Relaxed structures: HfSSe

In HfSSe, every Hf atom was replaced by Ti, Zr or Mo. Each began in the structure of HfSSe, and the atoms and the lattice relaxed within its symmetry.

TiSSe (P3m1), held on the lattice of HfSSe, relaxed in rev-vdW-DF2 (VASP):
{"group": "P3m1", "cell": {"a": 3.673, "c": 6.005}, "sites": [["S", "1a", 0, 0, 0.2243], ["Se", "1c", "2/3", "1/3", 0.7583], ["Ti", "1b", "1/3", "2/3", 0.0174]]}
